Relaxed structures: Sn2Si2CGe3

Hydrostatic pressure was applied to Sn2Si2CGe3. The atoms and the lattice relaxed at each pressure.

Sn2Si2CGe3 (Amm2), relaxed in r2SCAN (our DFT code):
{"group": "Amm2", "cell": {"a": 3.855, "b": 7.931, "c": 11.265}, "sites": [["C", "2b", 0.5, 0, 0.1136], ["Ge", "2b", 0.5, 0, 0.6137], ["Ge", "4d", 0, 0.2455, 0.8898], ["Si", "2a", 0, 0, 0.0246], ["Si", "2a", 0, 0, 0.4954], ["Sn", "4e", 0.5, 0.2267, 0.2366]]}

Sn2Si2CGe3 (Amm2), relaxed in PBEsol (our DFT code):
{"group": "Amm2", "cell": {"a": 3.806, "b": 7.934, "c": 11.281}, "sites": [["C", "2b", 0.5, 0, 0.1124], ["Ge", "2b", 0.5, 0, 0.6136], ["Ge", "4d", 0, 0.2428, 0.8912], ["Si", "2a", 0, 0, 0.0286], ["Si", "2a", 0, 0, 0.4935], ["Sn", "4e", 0.5, 0.2258, 0.2348]]}

Sn2Si2CGe3 (Amm2), relaxed in HSE06 (our DFT code):
{"group": "Amm2", "cell": {"a": 3.849, "b": 7.93, "c": 11.252}, "sites": [["C", "2b", 0.5, 0, 0.1144], ["Ge", "2b", 0.5, 0, 0.6141], ["Ge", "4d", 0, 0.2458, 0.8894], ["Si", "2a", 0, 0, 0.0245], ["Si", "2a", 0, 0, 0.4954], ["Sn", "4e", 0.5, 0.2261, 0.2363]]}

Sn2Si2CGe3 (Amm2), relaxed in HSE12 (our DFT code):
{"group": "Amm2", "cell": {"a": 3.846, "b": 7.911, "c": 11.219}, "sites": [["C", "2b", 0.5, 0, 0.1145], ["Ge", "2b", 0.5, 0, 0.6144], ["Ge", "4d", 0, 0.2466, 0.8891], ["Si", "2a", 0, 0, 0.0234], ["Si", "2a", 0, 0, 0.4961], ["Sn", "4e", 0.5, 0.2262, 0.2367]]}

Sn2Si2CGe3 (Amm2), relaxed in LDA (CP2K):
{"group": "Amm2", "cell": {"a": 3.789, "b": 7.824, "c": 11.074}, "sites": [["C", "2b", 0.5, 0, 0.114], ["Ge", "2b", 0.5, 0, 0.6142], ["Ge", "4d", 0, 0.2448, 0.8892], ["Si", "2a", 0, 0, 0.0261], ["Si", "2a", 0, 0, 0.4947], ["Sn", "4e", 0.5, 0.2273, 0.2363]]}

Sn2Si2CGe3 (Amm2), at 2 GPa, relaxed in r2SCAN (our DFT code):
{"group": "Amm2", "cell": {"a": 3.818, "b": 7.875, "c": 11.175}, "sites": [["C", "2b", 0.5, 0, 0.1131], ["Ge", "2b", 0.5, 0, 0.6137], ["Ge", "4d", 0, 0.2444, 0.8902], ["Si", "2a", 0, 0, 0.0252], ["Si", "2a", 0, 0, 0.4949], ["Sn", "4e", 0.5, 0.2268, 0.2364]]}

Sn2Si2CGe3 (Amm2), at 2 GPa, relaxed in PBEsol (our DFT code):
{"group": "Amm2", "cell": {"a": 3.761, "b": 7.878, "c": 11.204}, "sites": [["C", "2b", 0.5, 0, 0.1123], ["Ge", "2b", 0.5, 0, 0.6134], ["Ge", "4d", 0, 0.2414, 0.8917], ["Si", "2a", 0, 0, 0.0295], ["Si", "2a", 0, 0, 0.4925], ["Sn", "4e", 0.5, 0.226, 0.2344]]}

Sn2Si2CGe3 (Amm2), at 2 GPa, relaxed in HSE06 (our DFT code):
{"group": "Amm2", "cell": {"a": 3.812, "b": 7.877, "c": 11.161}, "sites": [["C", "2b", 0.5, 0, 0.1137], ["Ge", "2b", 0.5, 0, 0.6143], ["Ge", "4d", 0, 0.2449, 0.8898], ["Si", "2a", 0, 0, 0.0251], ["Si", "2a", 0, 0, 0.495], ["Sn", "4e", 0.5, 0.226, 0.2362]]}

Sn2Si2CGe3 (Amm2), at 2 GPa, relaxed in HSE12 (our DFT code):
{"group": "Amm2", "cell": {"a": 3.812, "b": 7.86, "c": 11.13}, "sites": [["C", "2b", 0.5, 0, 0.1139], ["Ge", "2b", 0.5, 0, 0.6146], ["Ge", "4d", 0, 0.2457, 0.8894], ["Si", "2a", 0, 0, 0.0239], ["Si", "2a", 0, 0, 0.4958], ["Sn", "4e", 0.5, 0.226, 0.2365]]}

Sn2Si2CGe3 (Amm2), at 4 GPa, relaxed in r2SCAN (our DFT code):
{"group": "Amm2", "cell": {"a": 3.786, "b": 7.825, "c": 11.092}, "sites": [["C", "2b", 0.5, 0, 0.1127], ["Ge", "2b", 0.5, 0, 0.6137], ["Ge", "4d", 0, 0.2435, 0.8905], ["Si", "2a", 0, 0, 0.0257], ["Si", "2a", 0, 0, 0.4943], ["Sn", "4e", 0.5, 0.2268, 0.2363]]}

Sn2Si2CGe3 (Amm2), at 4 GPa, relaxed in PBEsol (our DFT code):
{"group": "Amm2", "cell": {"a": 3.721, "b": 7.828, "c": 11.134}, "sites": [["C", "2b", 0.5, 0, 0.1123], ["Ge", "2b", 0.5, 0, 0.6132], ["Ge", "4d", 0, 0.24, 0.8922], ["Si", "2a", 0, 0, 0.0304], ["Si", "2a", 0, 0, 0.4915], ["Sn", "4e", 0.5, 0.2263, 0.2341]]}

Sn2Si2CGe3 (Amm2), at 4 GPa, relaxed in HSE06 (our DFT code):
{"group": "Amm2", "cell": {"a": 3.779, "b": 7.829, "c": 11.082}, "sites": [["C", "2b", 0.5, 0, 0.1133], ["Ge", "2b", 0.5, 0, 0.6143], ["Ge", "4d", 0, 0.2439, 0.8902], ["Si", "2a", 0, 0, 0.0257], ["Si", "2a", 0, 0, 0.4944], ["Sn", "4e", 0.5, 0.226, 0.236]]}

Sn2Si2CGe3 (Amm2), at 4 GPa, relaxed in HSE12 (our DFT code):
{"group": "Amm2", "cell": {"a": 3.779, "b": 7.812, "c": 11.057}, "sites": [["C", "2b", 0.5, 0, 0.1133], ["Ge", "2b", 0.5, 0, 0.6148], ["Ge", "4d", 0, 0.2449, 0.8897], ["Si", "2a", 0, 0, 0.0243], ["Si", "2a", 0, 0, 0.4954], ["Sn", "4e", 0.5, 0.2259, 0.2363]]}

Sn2Si2CGe3 (Amm2), at 6 GPa, relaxed in r2SCAN (our DFT code):
{"group": "Amm2", "cell": {"a": 3.755, "b": 7.78, "c": 11.018}, "sites": [["C", "2b", 0.5, 0, 0.1123], ["Ge", "2b", 0.5, 0, 0.6137], ["Ge", "4d", 0, 0.2426, 0.8908], ["Si", "2a", 0, 0, 0.0264], ["Si", "2a", 0, 0, 0.4938], ["Sn", "4e", 0.5, 0.2268, 0.2362]]}

Sn2Si2CGe3 (Amm2), at 6 GPa, relaxed in PBEsol (our DFT code):
{"group": "Amm2", "cell": {"a": 3.69, "b": 7.782, "c": 11.057}, "sites": [["C", "2b", 0.5, 0, 0.1125], ["Ge", "2b", 0.5, 0, 0.6128], ["Ge", "4d", 0, 0.2386, 0.8925], ["Si", "2a", 0, 0, 0.0314], ["Si", "2a", 0, 0, 0.4903], ["Sn", "4e", 0.5, 0.2268, 0.234]]}

Sn2Si2CGe3 (Amm2), at 6 GPa, relaxed in HSE06 (our DFT code):
{"group": "Amm2", "cell": {"a": 3.749, "b": 7.784, "c": 11.009}, "sites": [["C", "2b", 0.5, 0, 0.113], ["Ge", "2b", 0.5, 0, 0.6143], ["Ge", "4d", 0, 0.2429, 0.8905], ["Si", "2a", 0, 0, 0.0264], ["Si", "2a", 0, 0, 0.4937], ["Sn", "4e", 0.5, 0.226, 0.2358]]}

Sn2Si2CGe3 (Amm2), at 6 GPa, relaxed in HSE12 (our DFT code):
{"group": "Amm2", "cell": {"a": 3.75, "b": 7.771, "c": 10.983}, "sites": [["C", "2b", 0.5, 0, 0.1131], ["Ge", "2b", 0.5, 0, 0.6148], ["Ge", "4d", 0, 0.244, 0.8901], ["Si", "2a", 0, 0, 0.0249], ["Si", "2a", 0, 0, 0.4947], ["Sn", "4e", 0.5, 0.226, 0.2362]]}

Sn2Si2CGe3 (Amm2), at 8 GPa, relaxed in r2SCAN (our DFT code):
{"group": "Amm2", "cell": {"a": 3.727, "b": 7.74, "c": 10.95}, "sites": [["C", "2b", 0.5, 0, 0.1121], ["Ge", "2b", 0.5, 0, 0.6136], ["Ge", "4d", 0, 0.2416, 0.8911], ["Si", "2a", 0, 0, 0.027], ["Si", "2a", 0, 0, 0.4931], ["Sn", "4e", 0.5, 0.2269, 0.236]]}

Sn2Si2CGe3 (Amm2), at 8 GPa, relaxed in PBEsol (our DFT code):
{"group": "Amm2", "cell": {"a": 3.656, "b": 7.742, "c": 11.0}, "sites": [["C", "2b", 0.5, 0, 0.1126], ["Ge", "2b", 0.5, 0, 0.6125], ["Ge", "4d", 0, 0.2374, 0.893], ["Si", "2a", 0, 0, 0.0321], ["Si", "2a", 0, 0, 0.4892], ["Sn", "4e", 0.5, 0.2271, 0.2338]]}

Sn2Si2CGe3 (Amm2), at 8 GPa, relaxed in HSE06 (our DFT code):
{"group": "Amm2", "cell": {"a": 3.721, "b": 7.745, "c": 10.943}, "sites": [["C", "2b", 0.5, 0, 0.1128], ["Ge", "2b", 0.5, 0, 0.6141], ["Ge", "4d", 0, 0.2419, 0.8908], ["Si", "2a", 0, 0, 0.0271], ["Si", "2a", 0, 0, 0.4929], ["Sn", "4e", 0.5, 0.2261, 0.2357]]}

Sn2Si2CGe3 (Amm2), at 8 GPa, relaxed in HSE12 (our DFT code):
{"group": "Amm2", "cell": {"a": 3.722, "b": 7.73, "c": 10.922}, "sites": [["C", "2b", 0.5, 0, 0.1127], ["Ge", "2b", 0.5, 0, 0.6148], ["Ge", "4d", 0, 0.2432, 0.8904], ["Si", "2a", 0, 0, 0.0254], ["Si", "2a", 0, 0, 0.4942], ["Sn", "4e", 0.5, 0.2259, 0.2361]]}

Sn2Si2CGe3 (Amm2), at 8 GPa, relaxed in LDA (CP2K):
{"group": "Amm2", "cell": {"a": 3.657, "b": 7.641, "c": 10.799}, "sites": [["C", "2b", 0.5, 0, 0.1134], ["Ge", "2b", 0.5, 0, 0.6138], ["Ge", "4d", 0, 0.2406, 0.8906], ["Si", "2a", 0, 0, 0.0288], ["Si", "2a", 0, 0, 0.4918], ["Sn", "4e", 0.5, 0.2282, 0.2355]]}
